Relaxed structures: SnGe3O8

In SnGe3O8, one O atom in 16 (site 1 of 3) was replaced by N, F or P. All runs used one cell of 24 atoms, in which the atoms and the lattice relaxed.

N substituting for O (site 1 of 3) in SnGe3O8 (Cmmm), 1 in 16, spin-polarized, relaxed in r2SCAN (VASP):
24
Lattice="0 6.344 0.0016 -6.4282 0 0 3.2141 -3.1705 5.9542" pbc="T T T"
O -5.169 0.004 0.013
Ge -3.214 0.005 0.001
O -1.259 0.004 0.013
Ge 0 3.16 0.019
Ge 0 -0.01 1.45
O -3.214 1.274 1.382
O 0 1.897 1.396
Ge -3.214 3.169 1.448
O 0 4.441 1.415
O -3.214 5.071 1.385
Sn -3.214 -0.014 2.963
O -1.165 0 2.98
O 1.165 0 2.98
O -4.386 3.184 2.964
O -2.042 3.184 2.964
Sn 0 3.169 2.982
Ge 0 -0.008 4.502
Ge -3.214 3.202 4.505
O 0 -1.904 4.562
O -3.214 -1.288 4.562
N -3.214 1.291 4.57
O 0 1.901 4.565
O -1.251 0.002 5.947
O 1.251 0.002 5.947

N substituting for O (site 1 of 3) in SnGe3O8 (Cmmm), 1 in 16, spin-polarized, relaxed in PBEsol (GPAW):
24
Lattice="0 6.3654 0.0007 -6.4498 0 0 3.2249 -3.182 5.9725" pbc="T T T"
O -5.189 0.003 0.013
Ge -3.225 0.004 0.001
O -1.261 0.003 0.013
Ge 0 3.176 0.014
O -3.225 1.275 1.39
O 0 1.908 1.404
O 0 4.45 1.425
O -3.225 5.096 1.399
Ge 0 -0.011 1.457
Ge -3.225 3.183 1.454
Sn -3.225 -0.005 2.977
O -1.171 -0.003 2.988
O 1.171 -0.003 2.988
O -4.403 3.194 2.972
O -2.047 3.194 2.972
Sn 0 3.178 2.99
Ge 0 -0.008 4.512
Ge -3.225 3.205 4.515
O 0 -1.917 4.57
O -3.225 -1.289 4.57
N -3.225 1.292 4.58
O 0 1.911 4.572
O -1.252 0 5.965
O 1.252 0 5.965

F substituting for O (site 1 of 3) in SnGe3O8 (Cmmm), 1 in 16, relaxed in r2SCAN (VASP):
24
Lattice="0 6.455 -0.0152 -6.4247 0 0 3.2124 -3.2416 6.0177" pbc="T T T"
Ge 0 3.12 0.1
O -3.212 1.289 1.401
O 0 4.492 1.402
O -3.212 5.142 1.351
Ge 0 -0.047 1.463
O 0 1.883 1.458
Ge -3.212 3.216 1.45
Sn -3.212 -0.052 2.932
O -1.18 -0.02 3.016
O 1.18 -0.02 3.016
O -4.378 3.249 3.011
O -2.047 3.249 3.011
Sn 0 3.218 3.028
Ge 0 -0.017 4.549
Ge -3.212 3.385 4.529
O 0 -1.944 4.617
O -3.212 -1.219 4.605
F -3.212 1.327 4.561
O 0 1.911 4.596
O -1.272 -0.017 6.007
O 1.272 -0.017 6.007
O -1.975 3.211 5.976
Ge 0 3.209 5.98
O 1.975 3.211 5.976

F substituting for O (site 1 of 3) in SnGe3O8 (Cmmm), 1 in 16, relaxed in PBEsol (GPAW):
24
Lattice="0 6.4782 -0.0131 -6.439 0 0 3.2195 -3.2513 6.0311" pbc="T T T"
Ge 0 3.14 0.097
O -3.219 1.288 1.411
O 0 4.507 1.415
O -3.219 5.164 1.361
Ge 0 -0.043 1.468
O 0 1.897 1.469
Ge -3.219 3.226 1.458
Sn -3.22 -0.056 2.937
O -1.185 -0.019 3.023
O 1.185 -0.019 3.023
Sn 0 3.232 3.035
O -4.39 3.261 3.019
O -2.049 3.261 3.019
Ge -3.219 3.395 4.54
O 0 -1.953 4.62
O -3.219 -1.218 4.607
Ge 0 -0.014 4.558
F -3.22 1.321 4.576
O 0 1.925 4.6
O -1.271 -0.014 6.021
O 1.271 -0.014 6.021
O -1.98 3.224 5.993
Ge 0 3.223 5.995
O 1.98 3.224 5.993

P substituting for O (site 1 of 3) in SnGe3O8 (Cmmm), 1 in 16, spin-polarized, relaxed in r2SCAN (VASP):
24
Lattice="-0.097 6.3483 -0.0587 -6.7097 0.0965 0.0413 3.3651 -3.2756 6.0947" pbc="T T T"
Ge -0.257 3.136 0.039
Ge -3.429 6.372 -0.001
O -1.417 0.097 0.087
O -5.453 6.114 0.097
O -3.483 1.308 1.373
O 0.002 1.848 1.366
Ge -3.407 3.219 1.393
O -3.38 5.135 1.412
O -0.198 4.405 1.491
Ge 0.021 -0.083 1.558
O -2.27 3.203 2.809
O -4.83 3.286 2.899
O -1.148 -0.039 3.028
Sn -3.304 0.089 3.048
Sn -0.255 3.089 3.006
O 1.233 -0.06 3.065
Ge -4.012 3.358 4.492
Ge 0.013 -0.099 4.569
O 0.05 1.86 4.63
O -0.019 -2.016 4.679
O -3.409 -1.282 4.696
P -2.715 1.643 4.94
O 1.273 -0.1 6.024
O -1.177 -0.048 6.029
